Relaxed structures: Ni2AuCd

A uniaxial stress strained Ni2AuCd along [100]. Positive strain is tensile. Indices refer to the conventional cell of the ordered crystal (P4/mmm). On the tetragonal axes of the simpler crystal in which Cd and Au aren't told apart, [100] is of the type <110>. The atoms and the rest of the lattice relaxed, so that the only stress is the imposed one.

Ni2AuCd (P4/mmm), relaxed in r2SCAN (our DFT code):
{"group": "P4/mmm", "cell": {"a": 4.064, "c": 3.442}, "sites": [["Au", "1a", 0, 0, 0], ["Cd", "1c", 0.5, 0.5, 0], ["Ni", "2e", 0, 0.5, 0.5]]}

Ni2AuCd (P4/mmm), relaxed in PBEsol (our DFT code):
{"group": "P4/mmm", "cell": {"a": 4.05, "c": 3.402}, "sites": [["Au", "1a", 0, 0, 0], ["Cd", "1c", 0.5, 0.5, 0], ["Ni", "2e", 0, 0.5, 0.5]]}

Ni2AuCd (P4/mmm), relaxed in LDA (VASP):
{"group": "P4/mmm", "cell": {"a": 4.077, "c": 3.272}, "sites": [["Au", "1a", 0, 0, 0], ["Cd", "1c", 0.5, 0.5, 0], ["Ni", "2e", 0, 0.5, 0.5]]}

Ni2AuCd (P4/mmm), relaxed in BEEF-vdW (VASP):
{"group": "P4/mmm", "cell": {"a": 4.186, "c": 3.457}, "sites": [["Au", "1a", 0, 0, 0], ["Cd", "1c", 0.5, 0.5, 0], ["Ni", "2e", 0, 0.5, 0.5]]}

Ni2AuCd (P4/mmm), relaxed in r2SCAN+SOC (our DFT code):
{"group": "P4/mmm", "cell": {"a": 4.066, "c": 3.428}, "sites": [["Au", "1a", 0, 0, 0], ["Cd", "1c", 0.5, 0.5, 0], ["Ni", "2e", 0, 0.5, 0.5]]}

Ni2AuCd (P4/mmm), relaxed in HSEsol+SOC (our DFT code):
{"group": "P4/mmm", "cell": {"a": 4.113, "c": 3.247}, "sites": [["Au", "1a", 0, 0, 0], ["Cd", "1c", 0.5, 0.5, 0], ["Ni", "2e", 0, 0.5, 0.5]]}

Ni2AuCd (P4/mmm), relaxed in HSE06 (our DFT code):
{"group": "P4/mmm", "cell": {"a": 4.138, "c": 3.34}, "sites": [["Au", "1a", 0, 0, 0], ["Cd", "1c", 0.5, 0.5, 0], ["Ni", "2e", 0, 0.5, 0.5]]}

Ni2AuCd (P4/mmm), -1% uniaxial strain along [100], relaxed in r2SCAN (our DFT code):
{"group": "Pmmm", "cell": {"a": 3.48, "b": 4.024, "c": 4.057}, "sites": [["Au", "1a", 0, 0, 0], ["Cd", "1g", 0, 0.5, 0.5], ["Ni", "1d", 0.5, 0, 0.5], ["Ni", "1f", 0.5, 0.5, 0]]}

Ni2AuCd (P4/mmm), -1% uniaxial strain along [100], relaxed in PBEsol (our DFT code):
{"group": "Pmmm", "cell": {"a": 3.443, "b": 4.01, "c": 4.037}, "sites": [["Au", "1a", 0, 0, 0], ["Cd", "1g", 0, 0.5, 0.5], ["Ni", "1d", 0.5, 0, 0.5], ["Ni", "1f", 0.5, 0.5, 0]]}

Ni2AuCd (P4/mmm), -1% uniaxial strain along [100], relaxed in LDA (VASP):
{"group": "Pmmm", "cell": {"a": 3.326, "b": 4.036, "c": 4.051}, "sites": [["Au", "1a", 0, 0, 0], ["Cd", "1g", 0, 0.5, 0.5], ["Ni", "1d", 0.5, 0, 0.5], ["Ni", "1f", 0.5, 0.5, 0]]}

Ni2AuCd (P4/mmm), -1% uniaxial strain along [100], relaxed in BEEF-vdW (VASP):
{"group": "Pmmm", "cell": {"a": 3.506, "b": 4.144, "c": 4.166}, "sites": [["Au", "1a", 0, 0, 0], ["Cd", "1g", 0, 0.5, 0.5], ["Ni", "1d", 0.5, 0, 0.5], ["Ni", "1f", 0.5, 0.5, 0]]}

Ni2AuCd (P4/mmm), -1% uniaxial strain along [100], relaxed in r2SCAN+SOC (our DFT code):
{"group": "Pmmm", "cell": {"a": 3.467, "b": 4.025, "c": 4.056}, "sites": [["Au", "1a", 0, 0, 0], ["Cd", "1g", 0, 0.5, 0.5], ["Ni", "1d", 0.5, 0, 0.5], ["Ni", "1f", 0.5, 0.5, 0]]}

Ni2AuCd (P4/mmm), -1% uniaxial strain along [100], relaxed in HSEsol+SOC (our DFT code):
{"group": "Pmmm", "cell": {"a": 3.297, "b": 4.07, "c": 4.09}, "sites": [["Au", "1a", 0, 0, 0], ["Cd", "1g", 0, 0.5, 0.5], ["Ni", "1d", 0.5, 0, 0.5], ["Ni", "1f", 0.5, 0.5, 0]]}

Ni2AuCd (P4/mmm), -1% uniaxial strain along [100], relaxed in HSE06 (our DFT code):
{"group": "Pmmm", "cell": {"a": 3.375, "b": 4.097, "c": 4.131}, "sites": [["Au", "1a", 0, 0, 0], ["Cd", "1g", 0, 0.5, 0.5], ["Ni", "1d", 0.5, 0, 0.5], ["Ni", "1f", 0.5, 0.5, 0]]}

Ni2AuCd (P4/mmm), -0.5% uniaxial strain along [100], relaxed in r2SCAN (our DFT code):
{"group": "Pmmm", "cell": {"a": 3.462, "b": 4.044, "c": 4.059}, "sites": [["Au", "1a", 0, 0, 0], ["Cd", "1g", 0, 0.5, 0.5], ["Ni", "1d", 0.5, 0, 0.5], ["Ni", "1f", 0.5, 0.5, 0]]}

Ni2AuCd (P4/mmm), -0.5% uniaxial strain along [100], relaxed in PBEsol (our DFT code):
{"group": "Pmmm", "cell": {"a": 3.424, "b": 4.03, "c": 4.043}, "sites": [["Au", "1a", 0, 0, 0], ["Cd", "1g", 0, 0.5, 0.5], ["Ni", "1d", 0.5, 0, 0.5], ["Ni", "1f", 0.5, 0.5, 0]]}

Ni2AuCd (P4/mmm), -0.5% uniaxial strain along [100], relaxed in LDA (VASP):
{"group": "Pmmm", "cell": {"a": 3.298, "b": 4.056, "c": 4.064}, "sites": [["Au", "1a", 0, 0, 0], ["Cd", "1g", 0, 0.5, 0.5], ["Ni", "1d", 0.5, 0, 0.5], ["Ni", "1f", 0.5, 0.5, 0]]}

Ni2AuCd (P4/mmm), -0.5% uniaxial strain along [100], relaxed in BEEF-vdW (VASP):
{"group": "Pmmm", "cell": {"a": 3.482, "b": 4.165, "c": 4.176}, "sites": [["Au", "1a", 0, 0, 0], ["Cd", "1g", 0, 0.5, 0.5], ["Ni", "1d", 0.5, 0, 0.5], ["Ni", "1f", 0.5, 0.5, 0]]}

Ni2AuCd (P4/mmm), -0.5% uniaxial strain along [100], relaxed in r2SCAN+SOC (our DFT code):
{"group": "Pmmm", "cell": {"a": 3.448, "b": 4.046, "c": 4.06}, "sites": [["Au", "1a", 0, 0, 0], ["Cd", "1g", 0, 0.5, 0.5], ["Ni", "1d", 0.5, 0, 0.5], ["Ni", "1f", 0.5, 0.5, 0]]}

Ni2AuCd (P4/mmm), -0.5% uniaxial strain along [100], relaxed in HSEsol+SOC (our DFT code):
{"group": "Pmmm", "cell": {"a": 3.275, "b": 4.091, "c": 4.098}, "sites": [["Au", "1a", 0, 0, 0], ["Cd", "1g", 0, 0.5, 0.5], ["Ni", "1d", 0.5, 0, 0.5], ["Ni", "1f", 0.5, 0.5, 0]]}

Ni2AuCd (P4/mmm), -0.5% uniaxial strain along [100], relaxed in HSE06 (our DFT code):
{"group": "Pmmm", "cell": {"a": 3.358, "b": 4.118, "c": 4.134}, "sites": [["Au", "1a", 0, 0, 0], ["Cd", "1g", 0, 0.5, 0.5], ["Ni", "1d", 0.5, 0, 0.5], ["Ni", "1f", 0.5, 0.5, 0]]}

Ni2AuCd (P4/mmm), +0.5% uniaxial strain along [100], relaxed in r2SCAN (our DFT code):
{"group": "Pmmm", "cell": {"a": 3.421, "b": 4.071, "c": 4.085}, "sites": [["Au", "1a", 0, 0, 0], ["Cd", "1g", 0, 0.5, 0.5], ["Ni", "1d", 0.5, 0, 0.5], ["Ni", "1f", 0.5, 0.5, 0]]}

Ni2AuCd (P4/mmm), +0.5% uniaxial strain along [100], relaxed in PBEsol (our DFT code):
{"group": "Pmmm", "cell": {"a": 3.378, "b": 4.061, "c": 4.071}, "sites": [["Au", "1a", 0, 0, 0], ["Cd", "1g", 0, 0.5, 0.5], ["Ni", "1d", 0.5, 0, 0.5], ["Ni", "1f", 0.5, 0.5, 0]]}

Ni2AuCd (P4/mmm), +0.5% uniaxial strain along [100], relaxed in LDA (VASP):
{"group": "Pmmm", "cell": {"a": 3.248, "b": 4.089, "c": 4.097}, "sites": [["Au", "1a", 0, 0, 0], ["Cd", "1g", 0, 0.5, 0.5], ["Ni", "1d", 0.5, 0, 0.5], ["Ni", "1f", 0.5, 0.5, 0]]}

Ni2AuCd (P4/mmm), +0.5% uniaxial strain along [100], relaxed in BEEF-vdW (VASP):
{"group": "Pmmm", "cell": {"a": 3.433, "b": 4.197, "c": 4.207}, "sites": [["Au", "1a", 0, 0, 0], ["Cd", "1g", 0, 0.5, 0.5], ["Ni", "1d", 0.5, 0, 0.5], ["Ni", "1f", 0.5, 0.5, 0]]}

Ni2AuCd (P4/mmm), +0.5% uniaxial strain along [100], relaxed in r2SCAN+SOC (our DFT code):
{"group": "Pmmm", "cell": {"a": 3.405, "b": 4.074, "c": 4.086}, "sites": [["Au", "1a", 0, 0, 0], ["Cd", "1g", 0, 0.5, 0.5], ["Ni", "1d", 0.5, 0, 0.5], ["Ni", "1f", 0.5, 0.5, 0]]}

Ni2AuCd (P4/mmm), +0.5% uniaxial strain along [100], relaxed in HSEsol+SOC (our DFT code):
{"group": "Pmmm", "cell": {"a": 3.214, "b": 4.132, "c": 4.135}, "sites": [["Au", "1a", 0, 0, 0], ["Cd", "1g", 0, 0.5, 0.5], ["Ni", "1d", 0.5, 0, 0.5], ["Ni", "1f", 0.5, 0.5, 0]]}

Ni2AuCd (P4/mmm), +0.5% uniaxial strain along [100], relaxed in HSE06 (our DFT code):
{"group": "Pmmm", "cell": {"a": 3.32, "b": 4.146, "c": 4.159}, "sites": [["Au", "1a", 0, 0, 0], ["Cd", "1g", 0, 0.5, 0.5], ["Ni", "1d", 0.5, 0, 0.5], ["Ni", "1f", 0.5, 0.5, 0]]}

Ni2AuCd (P4/mmm), +1% uniaxial strain along [100], relaxed in r2SCAN (our DFT code):
{"group": "Pmmm", "cell": {"a": 3.398, "b": 4.08, "c": 4.105}, "sites": [["Au", "1a", 0, 0, 0], ["Cd", "1g", 0, 0.5, 0.5], ["Ni", "1d", 0.5, 0, 0.5], ["Ni", "1f", 0.5, 0.5, 0]]}

Ni2AuCd (P4/mmm), +1% uniaxial strain along [100], relaxed in PBEsol (our DFT code):
{"group": "Pmmm", "cell": {"a": 3.35, "b": 4.074, "c": 4.091}, "sites": [["Au", "1a", 0, 0, 0], ["Cd", "1g", 0, 0.5, 0.5], ["Ni", "1d", 0.5, 0, 0.5], ["Ni", "1f", 0.5, 0.5, 0]]}

Ni2AuCd (P4/mmm), +1% uniaxial strain along [100], relaxed in LDA (VASP):
{"group": "Pmmm", "cell": {"a": 3.225, "b": 4.1, "c": 4.118}, "sites": [["Au", "1a", 0, 0, 0], ["Cd", "1g", 0, 0.5, 0.5], ["Ni", "1d", 0.5, 0, 0.5], ["Ni", "1f", 0.5, 0.5, 0]]}

Ni2AuCd (P4/mmm), +1% uniaxial strain along [100], relaxed in BEEF-vdW (VASP):
{"group": "Pmmm", "cell": {"a": 3.408, "b": 4.209, "c": 4.228}, "sites": [["Au", "1a", 0, 0, 0], ["Cd", "1g", 0, 0.5, 0.5], ["Ni", "1d", 0.5, 0, 0.5], ["Ni", "1f", 0.5, 0.5, 0]]}

Ni2AuCd (P4/mmm), +1% uniaxial strain along [100], relaxed in r2SCAN+SOC (our DFT code):
{"group": "Pmmm", "cell": {"a": 3.381, "b": 4.085, "c": 4.106}, "sites": [["Au", "1a", 0, 0, 0], ["Cd", "1g", 0, 0.5, 0.5], ["Ni", "1d", 0.5, 0, 0.5], ["Ni", "1f", 0.5, 0.5, 0]]}

Ni2AuCd (P4/mmm), +1% uniaxial strain along [100], relaxed in HSEsol+SOC (our DFT code):
{"group": "P4/mmm", "cell": {"a": 4.153, "c": 3.185}, "sites": [["Au", "1a", 0, 0, 0], ["Cd", "1c", 0.5, 0.5, 0], ["Ni", "2e", 0, 0.5, 0.5]]}

Ni2AuCd (P4/mmm), +1% uniaxial strain along [100], relaxed in HSE06 (our DFT code):
{"group": "Pmmm", "cell": {"a": 3.291, "b": 4.163, "c": 4.18}, "sites": [["Au", "1a", 0, 0, 0], ["Cd", "1g", 0, 0.5, 0.5], ["Ni", "1d", 0.5, 0, 0.5], ["Ni", "1f", 0.5, 0.5, 0]]}

Ni2AuCd (P4/mmm), +1% uniaxial strain along [100], other dimensions held, relaxed in r2SCAN (our DFT code):
{"group": "Pmmm", "cell": {"a": 3.442, "b": 4.064, "c": 4.105}, "sites": [["Au", "1a", 0, 0, 0], ["Cd", "1g", 0, 0.5, 0.5], ["Ni", "1d", 0.5, 0, 0.5], ["Ni", "1f", 0.5, 0.5, 0]]}

Ni2AuCd (P4/mmm), +1% uniaxial strain along [100], other dimensions held, relaxed in PBEsol (our DFT code):
{"group": "Pmmm", "cell": {"a": 3.402, "b": 4.05, "c": 4.091}, "sites": [["Au", "1a", 0, 0, 0], ["Cd", "1g", 0, 0.5, 0.5], ["Ni", "1d", 0.5, 0, 0.5], ["Ni", "1f", 0.5, 0.5, 0]]}

Ni2AuCd (P4/mmm), +1% uniaxial strain along [100], other dimensions held, relaxed in LDA (VASP):
{"group": "Pmmm", "cell": {"a": 3.272, "b": 4.077, "c": 4.118}, "sites": [["Au", "1a", 0, 0, 0], ["Cd", "1g", 0, 0.5, 0.5], ["Ni", "1d", 0.5, 0, 0.5], ["Ni", "1f", 0.5, 0.5, 0]]}

Ni2AuCd (P4/mmm), +1% uniaxial strain along [100], other dimensions held, relaxed in BEEF-vdW (VASP):
{"group": "Pmmm", "cell": {"a": 3.458, "b": 4.186, "c": 4.228}, "sites": [["Au", "1a", 0, 0, 0], ["Cd", "1g", 0, 0.5, 0.5], ["Ni", "1d", 0.5, 0, 0.5], ["Ni", "1f", 0.5, 0.5, 0]]}

Ni2AuCd (P4/mmm), +1% uniaxial strain along [100], other dimensions held, relaxed in r2SCAN+SOC (our DFT code):
{"group": "Pmmm", "cell": {"a": 3.428, "b": 4.066, "c": 4.106}, "sites": [["Au", "1a", 0, 0, 0], ["Cd", "1g", 0, 0.5, 0.5], ["Ni", "1d", 0.5, 0, 0.5], ["Ni", "1f", 0.5, 0.5, 0]]}

Ni2AuCd (P4/mmm), +1% uniaxial strain along [100], other dimensions held, relaxed in HSEsol+SOC (our DFT code):
{"group": "Pmmm", "cell": {"a": 3.249, "b": 4.112, "c": 4.153}, "sites": [["Au", "1a", 0, 0, 0], ["Cd", "1g", 0, 0.5, 0.5], ["Ni", "1d", 0.5, 0, 0.5], ["Ni", "1f", 0.5, 0.5, 0]]}

Ni2AuCd (P4/mmm), +1% uniaxial strain along [100], other dimensions held, relaxed in HSE06 (our DFT code):
{"group": "Pmmm", "cell": {"a": 3.34, "b": 4.138, "c": 4.18}, "sites": [["Au", "1a", 0, 0, 0], ["Cd", "1g", 0, 0.5, 0.5], ["Ni", "1d", 0.5, 0, 0.5], ["Ni", "1f", 0.5, 0.5, 0]]}
